Crystal record: B3Al2P2Sb3 (R3m)

B3Al2P2Sb3 was modelled from Ga3Al2As2Sb3 (R3m; itself made from GaSb by substitution) by replacing As by P, then replacing Ga by B.

Method
The geometry is from r2SCAN (our DFT code, 500 eV cutoff) under symmetry constraints. Values from the hybrid HSE06 (our DFT code) and PBEsol (our DFT code) follow a separate relaxation.

Computing times, on virtual CPUs of a shared AMD EPYC server
Method | k-points | One run
r2SCAN (our DFT code) | 7×7×7 | 73 s on 1 CPU
PBEsol (our DFT code) | 7×7×7 | 39 s on 1 CPU
rMS-RPBEl (VASP) | 7×7×7 | not given
r2SCAN+SOC (our DFT code) | 7×7×7 | 83 s on 2 CPUs
HSE06 (our DFT code) | 7×7×7 | 42 s on 8 CPUs
One run is the wall time to compute the 10-atom cell from scratch, at fixed geometry with those k-points, plus any analysis of its bands, orbitals and charges, which differs between methods.

Spin-orbit coupling is left out of the properties listed below, though the crystal holds Sb. The formation energy's elemental references include orthorhombic P.

Properties
Band gap (eV): r2SCAN gives 0.78, HSE06 gives 1.13, PBEsol gives 0.49
Formation energy (eV/atom): r2SCAN gives −0.086, HSE06 gives −0.086, PBEsol gives 0.009
Volume per atom (Å³): r2SCAN gives 19.17, HSE06 gives 18.99, PBEsol gives 18.94
Harmonic-mean electron mass (m_e): r2SCAN gives 0.344, HSE06 gives 0.341, PBEsol gives 0.356
Harmonic-mean hole mass (m_e): r2SCAN gives 0.28, HSE06 gives 0.29, PBEsol gives 0.29

In r2SCAN the gap is indirect; the valence edge is mainly B p and Sb p.

Stability
At 0 K, r2SCAN finds no imaginary vibration at the zone centre.

Structure
data_B3Al2P2Sb3
_symmetry_space_group_name_H-M 'R3m'
_symmetry_Int_Tables_number 160
_cell_length_a 3.772
_cell_length_b 3.772
_cell_length_c 46.677
_cell_angle_alpha 90
_cell_angle_beta 90
_cell_angle_gamma 120
loop_
_atom_site_label
_atom_site_fract_x
_atom_site_fract_y
_atom_site_fract_z
Al1 0 0 0.9974
Al2 0 0 0.5952
B1 0 0 0.2011
B2 0 0 0.8026
B3 0 0 0.4047
P1 0 0 0.6459
P2 0 0 0.2435
Sb1 0 0 0.8513
Sb2 0 0 0.4533
Sb3 0 0 0.055